Trigonal AuAg2Cd from first principles

This crystal was derived from AuAg2In (P-3m1; itself made from Ag by substitution) by replacing In by Cd.

The geometry is from PBEsol (420 eV cutoff) under symmetry constraints. Values from the machine-learned potential PET-MAD-S 1.6 follow a separate relaxation.

Computing times, on virtual CPUs of a shared Intel Xeon (Granite Rapids) server
Method | k-points | One run
PBEsol | 15×15×4 | 46 s on 1 CPU
PET-MAD-S 1.6 | n/a | under 1 s on 1 CPU
One run is the wall time to compute the 4-atom cell from scratch, at fixed geometry with those k-points, plus any analysis of its bands, orbitals and charges, which differs between methods.

The plasma energy is the unscreened one, from the bands' slopes on the Fermi surface, which was sampled on a fine grid of its own, and not on the k-mesh. It is not the plasmon's energy, which is shifted by transitions between bands. Among metals that have been measured, Drude fits to optical data mostly come within 10% of such values for simple and noble metals. They are up to about 40% lower for transition metals and their compounds, and lower still for strongly correlated ones. The mean over directions is a root mean square. Spin-orbit coupling can matter with Au: in tests on metals with 5d elements, it lowered the plasma energy by 5% typically and 17% at most. The resistivity is only the part that phonons cause in a perfect, ordered crystal, by the Boltzmann equation with harmonic phonons and no thermal expansion. In tests, half of 39 compounds measured 1.2 to 2 times PBEsol's, in part from their defects. A third measured more, carbides often several times as much, and a few somewhat less. Spin-orbit coupling is left out, and can matter with Au: in tests with Ta, W, Re, Ir and Pt, leaving it out put the resistivity 4 to 36% low. The mean over directions is the inverse of the mean conductivity, and is near a polycrystal's value.

The crystal is trigonal, P-3m1 (No. 164), with a = 2.914 Å, c = 9.457 Å. Its sites are Ag 2d (1/3, 2/3, 0.253); Cd 1a (0, 0, 0); Au 1b (0, 0, 1/2).

At 0 K, PBEsol finds no imaginary vibration in a supercell of 72 atoms.

Property | Method and value
Formation energy (eV/atom) | PBEsol gives −0.040, PET-MAD-S 1.6 gives −0.043
Volume per atom (Å³) | PBEsol gives 17.39, PET-MAD-S 1.6 gives 18.15
Resistivity from phonons at 300 K (mean over directions), in μΩ cm | PBEsol gives 3.91
Drude plasma energy (mean over directions), in eV | PBEsol gives 7.84

It has no band gap in PBEsol.